Relaxed structures: SnSiO4

The amount of Ta in SnSiO4 was varied, by putting it in place of one Sn atom in cells of 36 and 24 atoms. In each cell the atoms and the lattice relaxed.

Ta substituting for Sn in SnSiO4 (I41/amd), 16.7% Ta, relaxed in PBE (GPAW):
{"group": "I-4m2", "cell": {"a": 6.605, "c": 18.363}, "sites": [["O", "8i", 0, 0.1782, 0.8993], ["O", "8i", 0, 0.1851, 0.2256], ["O", "8i", 0, 0.1863, 0.5602], ["O", "8i", 0, 0.3067, 0.0252], ["O", "8i", 0, 0.314, 0.3561], ["O", "8i", 0, 0.3152, 0.6891], ["Si", "2b", 0, 0, 0.5], ["Si", "2d", 0, 0.5, 0.75], ["Si", "4e", 0, 0, 0.1655], ["Si", "4f", 0, 0.5, 0.0838], ["Sn", "2c", 0, 0.5, 0.25], ["Sn", "4e", 0, 0, 0.3336], ["Sn", "4f", 0, 0.5, 0.5847], ["Ta", "2a", 0, 0, 0]]}

Ta substituting for Sn in SnSiO4 (I41/amd), 25% Ta, spin-polarized, relaxed in PBE (GPAW):
{"group": "P-4m2", "cell": {"a": 6.624, "c": 6.113}, "sites": [["O", "4j", 0, 0.1773, 0.6918], ["O", "4j", 0, 0.3036, 0.0757], ["O", "4k", 0.1855, 0.5, 0.4265], ["O", "4k", 0.3149, 0.5, 0.8174], ["Si", "1b", 0.5, 0.5, 0], ["Si", "1d", 0, 0, 0.5], ["Si", "2g", 0, 0.5, 0.2457], ["Sn", "1c", 0.5, 0.5, 0.5], ["Sn", "2g", 0, 0.5, 0.7391], ["Ta", "1a", 0, 0, 0]]}
